Monoclinic Ag2Al2SeS3 from first principles

Ag2Al2SeS3 was derived from AgAlTe2 (I-42d) by replacing Te by Se, then replacing 75% of the Se by S in an ordered pattern.

Method
The geometry is from PBEsol (GPAW, 500 eV cutoff) under symmetry constraints. Values from the machine-learned potential MACE-MPA-0 follow a separate relaxation.

Computing times, on virtual CPUs of a shared server
Method | k-points | One run
PBEsol (GPAW) | 6×6×6 | 3.8 min on 2 CPUs
MACE-MPA-0 | n/a | under 1 s on 1 CPU
One run is the wall time to compute the 8-atom cell from scratch, at fixed geometry with those k-points, plus any analysis of its bands, orbitals and charges, which differs between methods.

The formation energy's elemental references include the S8 molecule.

Structure
The crystal is monoclinic, C2 (No. 5), with a = 11.988 Å, b = 5.661 Å, c = 5.739 Å, β = 117.9°. Its sites are Al 4c (0.3731, 0.118, 0.118); Ag 4c (0.1339, 0.135, 0.368); S 2a (0, 0.409, 0), 4c (0.2515, 0.868, 0.212); Se 2b (0, 0.849, 1/2). Al has 3 S at 2.27 and 1 Se at 2.39 Å; Ag has 3 S at 2.50 to 2.52 and 1 Se at 2.63 Å.

Properties
Property | Method and value
Band gap (eV) | PBEsol gives 1.59
Formation energy (eV/atom) | PBEsol gives −0.709, MACE-MPA-0 gives −0.729
Volume per atom (Å³) | PBEsol gives 21.51, MACE-MPA-0 gives 22.67
Bulk modulus (GPa) | MACE-MPA-0 gives 56
Harmonic-mean electron mass (m_e) | PBEsol gives 0.185
Harmonic-mean hole mass (m_e) | PBEsol gives 0.54

In PBEsol the gap is direct; the valence edge is mainly Ag d and S p; the conduction edge is mainly S s and Ag s.

Stability
At 0 K, MACE-MPA-0 finds no imaginary vibration in a supercell of 64 atoms. Its PBEsol energy of mixing from AgAlSe2 and AgAlS2 in the I-42d structure is +3 meV/atom.